Relaxed structures: InGaAlSb3

In InGaAlSb3, one Ga atom in 4 was replaced by Ge, Cd or Tl. All runs used one cell of 24 atoms, in which the atoms and the lattice relaxed.

Ge substituting for Ga in InGaAlSb3 (P2), 1 in 4, relaxed in r2SCAN:
24
Lattice="6.3306 -0.0072 6.3281 -6.3139 0.0064 6.3115 3.1713 -9.4391 0.0048" pbc="T T T"
Sb 1.585 -7.959 1.566
Sb 1.526 -1.499 1.629
Ge 3.164 -6.376 3.162
Ga -0.01 -3.079 3.157
Sb 1.569 -4.697 4.608
Sb -1.627 -7.923 4.697
Sb -1.517 -1.487 4.705
Sb 4.818 -1.533 4.705
Sb 4.765 -7.952 4.752
In 0.016 -6.314 6.317
In 6.34 -6.244 6.332
In -3.16 -3.12 6.313
In 3.178 -3.144 6.329
Al 0.016 -0.001 6.332
Sb 1.662 -7.923 7.942
Sb 1.531 -1.526 7.944
Sb -1.557 -4.705 8.013
Sb 4.747 -4.713 8.057
Ga 3.183 -6.345 9.488
Ga 0.026 -3.112 9.486
Al -3.125 -0.01 9.477
Al 3.155 -0.013 9.488
Sb 1.618 -4.714 10.915
Al 0.019 -0.012 12.63

Ge substituting for Ga in InGaAlSb3 (P2), 1 in 4, relaxed in PBEsol:
24
Lattice="6.3054 -0.0089 6.2991 -6.2956 0.0092 6.2892 3.1638 -9.3907 0.0023" pbc="T T T"
Sb 1.588 -7.912 1.562
Sb 1.52 -1.498 1.623
Ge 3.156 -6.334 3.146
Ga -0.014 -3.064 3.145
Sb 1.558 -4.675 4.589
Sb -1.621 -7.881 4.677
Sb 4.745 -7.907 4.723
Sb -1.516 -1.484 4.689
Sb 4.796 -1.527 4.686
In 0.015 -6.283 6.291
In 6.318 -6.211 6.301
In -3.153 -3.106 6.292
In 3.162 -3.13 6.301
Al 0.012 0 6.304
Sb 1.655 -7.883 7.907
Sb 1.525 -1.515 7.909
Sb -1.547 -4.679 7.977
Sb 4.725 -4.691 8.02
Ga 3.168 -6.315 9.447
Ga 0.023 -3.089 9.449
Al -3.12 -0.009 9.44
Al 3.142 -0.012 9.451
Sb 1.609 -4.689 10.867
Al 0.014 -0.011 12.581

Cd substituting for Ga in InGaAlSb3 (P2), 1 in 4, relaxed in r2SCAN:
24
Lattice="6.3038 -0.0027 6.3082 -6.2682 0 6.2726 3.145 -9.5405 0.0109" pbc="T T T"
Sb 1.584 -8.089 1.56
Sb 1.517 -1.523 1.609
Cd 3.15 -6.452 3.169
Ga -0.032 -3.09 3.157
Sb 1.536 -4.661 4.61
Sb 4.739 -8.114 4.741
Sb -1.62 -7.983 4.683
Sb 4.822 -1.582 4.671
Sb -1.536 -1.469 4.664
In 6.3 -6.396 6.312
In 0.023 -6.346 6.29
In -3.118 -3.16 6.262
In 3.154 -3.155 6.32
Al 0.033 -0.025 6.314
Sb 1.653 -8.003 7.904
Sb 1.536 -1.53 7.947
Sb 4.742 -4.769 8.009
Sb -1.513 -4.691 7.963
Al 6.283 -9.515 9.442
Ga 3.171 -6.4 9.444
Ga 0.066 -3.174 9.425
Al -3.081 -0.04 9.437
Sb 1.606 -4.791 10.892
Al 0.023 -0.022 12.554

Cd substituting for Ga in InGaAlSb3 (P2), 1 in 4, relaxed in PBEsol:
24
Lattice="6.2704 -0.0029 6.278 -6.2396 0.0006 6.2472 3.1301 -9.4894 0.0094" pbc="T T T"
Sb 1.58 -8.039 1.554
Sb 1.51 -1.517 1.601
Ga -0.029 -3.075 3.145
Cd 3.132 -6.421 3.155
Sb 1.538 -4.645 4.583
Sb 4.796 -1.578 4.649
Sb -1.529 -1.463 4.643
Sb 4.712 -8.064 4.714
Sb -1.61 -7.934 4.666
In -3.102 -3.142 6.236
In 6.267 -6.357 6.282
In 0.022 -6.301 6.262
In 3.135 -3.139 6.291
Al 0.029 -0.022 6.287
Sb 1.64 -7.955 7.866
Sb -1.521 -4.677 7.935
Sb 1.524 -1.525 7.911
Sb 4.716 -4.742 7.973
Al 6.247 -9.461 9.399
Ga 3.153 -6.367 9.401
Ga 0.058 -3.161 9.381
Al -3.067 -0.039 9.394
Sb 1.596 -4.765 10.843
Al 0.021 -0.022 12.497

Tl substituting for Ga in InGaAlSb3 (P2), 1 in 4, relaxed in r2SCAN:
24
Lattice="6.3343 -0.0008 6.3421 -6.3355 0.001 6.3433 3.1687 -9.4682 -0.0005" pbc="T T T"
Sb 1.556 -8.057 1.53
Sb 1.522 -1.515 1.622
Tl 3.167 -6.373 3.174
Ga -0.044 -3.068 3.169
Sb -1.647 -7.934 4.724
Sb 1.496 -4.62 4.688
Sb 4.836 -1.566 4.696
Sb -1.552 -1.466 4.706
Sb 4.791 -8.071 4.803
In 0.002 -6.313 6.341
In 6.333 -6.305 6.345
In -3.171 -3.118 6.317
In 3.17 -3.12 6.368
Al -0.002 -0.028 6.376
Sb 1.642 -7.948 7.966
Sb -1.505 -4.637 7.989
Sb 1.526 -1.518 8.003
Sb 4.746 -4.731 8.068
Al 6.299 -9.454 9.516
Ga 3.167 -6.356 9.514
Ga 0.043 -3.128 9.517
Al -3.131 -0.041 9.51
Sb 1.595 -4.748 10.969
Al 0.001 -0.033 12.65

Tl substituting for Ga in InGaAlSb3 (P2), 1 in 4, relaxed in PBEsol:
24
Lattice="6.3094 -0.0006 6.3177 -6.3105 0.001 6.3188 3.1561 -9.4111 -0.0005" pbc="T T T"
Sb 1.548 -8.007 1.523
Sb 1.517 -1.507 1.616
Tl 3.154 -6.34 3.162
Ga -0.043 -3.051 3.155
Sb -1.64 -7.882 4.707
Sb 1.495 -4.593 4.669
Sb 4.816 -1.558 4.677
Sb -1.544 -1.46 4.686
Sb 4.774 -8.021 4.786
In 0.003 -6.271 6.317
In 6.307 -6.262 6.321
In -3.158 -3.099 6.292
In 3.158 -3.099 6.344
Al -0.003 -0.029 6.351
Sb 1.634 -7.896 7.934
Sb 4.725 -4.702 8.037
Sb -1.504 -4.612 7.96
Sb 1.518 -1.511 7.973
Al 6.272 -9.396 9.481
Ga 3.155 -6.318 9.477
Ga 0.043 -3.113 9.482
Al -3.117 -0.04 9.471
Sb 1.591 -4.719 10.929
Al 0.003 -0.032 12.6
